Relaxed structures: Ti8GaC4

One point defect at a time was put into Ti8GaC4: C interstitial; O interstitial. The perfect cell has 26 atoms. Its lattice was held, and the atoms relaxed.

A neutral C interstitial in Ti8GaC4 (I4/m), 26-atom cell, relaxed in r2SCAN:
27
Lattice="0 0 6.2214 -5.2761 -5.2761 -1.5553 5.2761 -5.2761 -1.5553" pbc="T T T"
Ti 1.546 -8.577 -1.565
C -1.869 -6.92 -1.581
Ti 1.6 -5.723 -1.583
C 3.599 -5.507 -1.584
Ti 3.308 -3.831 -0.106
C 1.586 -7.147 -0.029
Ti -0.486 -6.987 -0.024
Ti -3.27 -6.899 -0.023
Ti 0.427 -3.592 0.002
C -1.648 -3.378 -0.029
Ti 1.588 -8.548 1.519
C -1.869 -6.928 1.524
Ti 1.574 -5.729 1.533
Ga -5.163 -5.271 1.533
Ti -1.676 -4.814 1.531
C 1.883 -3.69 1.526
Ti -1.583 -1.854 1.452
C 1.586 -7.15 3.091
Ti -0.484 -6.987 3.082
Ti -3.275 -6.847 3.073
Ti 0.413 -3.566 3.054
C -1.632 -3.371 3.09
Ti 3.299 -3.834 3.156
Ga -4.969 -5.262 4.635
Ti -1.693 -4.813 4.639
C 1.728 -3.589 4.638
Ti -1.601 -1.857 4.716

A neutral C interstitial in Ti8GaC4 (I4/m), 26-atom cell, relaxed in PBEsol:
27
Lattice="0 0 6.1706 -5.2371 -5.2371 -1.5426 5.2371 -5.2371 -1.5426" pbc="T T T"
Ti 1.532 -8.517 -1.552
C -1.857 -6.872 -1.569
Ti 1.58 -5.684 -1.571
C 3.569 -5.458 -1.57
Ti 3.285 -3.803 -0.099
C 1.576 -7.095 -0.029
Ti -0.482 -6.946 -0.022
Ti -3.252 -6.837 -0.021
Ti 0.424 -3.555 0
C -1.637 -3.355 -0.027
Ti -1.57 -1.838 1.443
Ti 1.57 -8.491 1.506
C -1.857 -6.878 1.513
Ti 1.575 -5.689 1.52
Ga -5.139 -5.231 1.521
Ti -1.665 -4.78 1.519
C 1.868 -3.66 1.514
Ti -3.256 -6.793 3.047
Ti 0.413 -3.532 3.031
C 1.575 -7.102 3.066
Ti -0.479 -6.942 3.055
Ti 3.279 -3.807 3.123
C -1.618 -3.34 3.063
Ga -4.927 -5.219 4.596
Ti -1.681 -4.778 4.6
C 1.729 -3.57 4.6
Ti -1.582 -1.844 4.675

A neutral O interstitial in Ti8GaC4 (I4/m), 26-atom cell, relaxed in r2SCAN:
27
Lattice="0 0 6.2214 -5.2761 -5.2761 -1.5553 5.2761 -5.2761 -1.5553" pbc="T T T"
Ti 1.536 -8.573 -1.568
C -1.878 -6.925 -1.582
Ti 1.607 -5.72 -1.582
O 3.59 -5.563 -1.579
Ti 3.284 -3.79 -0.078
C 1.602 -7.129 -0.029
Ti -0.482 -6.977 -0.028
Ti -3.282 -6.884 -0.018
Ti 0.421 -3.609 0
C -1.655 -3.379 -0.029
Ti 1.574 -8.544 1.521
C -1.876 -6.936 1.527
Ti 1.543 -5.722 1.531
Ga -5.158 -5.253 1.532
Ti -1.693 -4.827 1.532
C 1.876 -3.678 1.528
Ti -1.584 -1.901 1.467
C 1.602 -7.133 3.091
Ti -0.479 -6.986 3.086
Ti -3.286 -6.845 3.072
Ti 3.279 -3.797 3.131
Ti 0.404 -3.581 3.055
C -1.636 -3.355 3.089
Ga -4.861 -5.24 4.633
Ti -1.691 -4.823 4.636
C 1.758 -3.599 4.636
Ti -1.598 -1.901 4.697

A neutral O interstitial in Ti8GaC4 (I4/m), 26-atom cell, relaxed in PBEsol:
27
Lattice="0 0 6.1706 -5.2371 -5.2371 -1.5426 5.2371 -5.2371 -1.5426" pbc="T T T"
Ti 1.523 -8.513 -1.555
C -1.865 -6.875 -1.57
Ti 1.588 -5.678 -1.57
O 3.555 -5.508 -1.566
Ti 3.264 -3.772 -0.08
C 1.586 -7.079 -0.029
Ti -0.48 -6.94 -0.027
Ti -3.26 -6.828 -0.017
Ti 0.417 -3.568 -0.001
C -1.644 -3.356 -0.027
Ti 1.558 -8.487 1.508
C -1.862 -6.885 1.515
Ti 1.542 -5.681 1.52
Ga -5.128 -5.217 1.519
Ti -1.681 -4.79 1.52
C 1.863 -3.65 1.516
Ti -1.572 -1.876 1.454
Ti -3.263 -6.79 3.045
Ti 0.403 -3.54 3.031
C 1.587 -7.087 3.065
Ti -0.476 -6.947 3.059
Ti 3.26 -3.781 3.109
C -1.623 -3.327 3.061
Ga -4.816 -5.203 4.595
Ti -1.672 -4.786 4.597
C 1.749 -3.574 4.598
Ti -1.58 -1.879 4.66
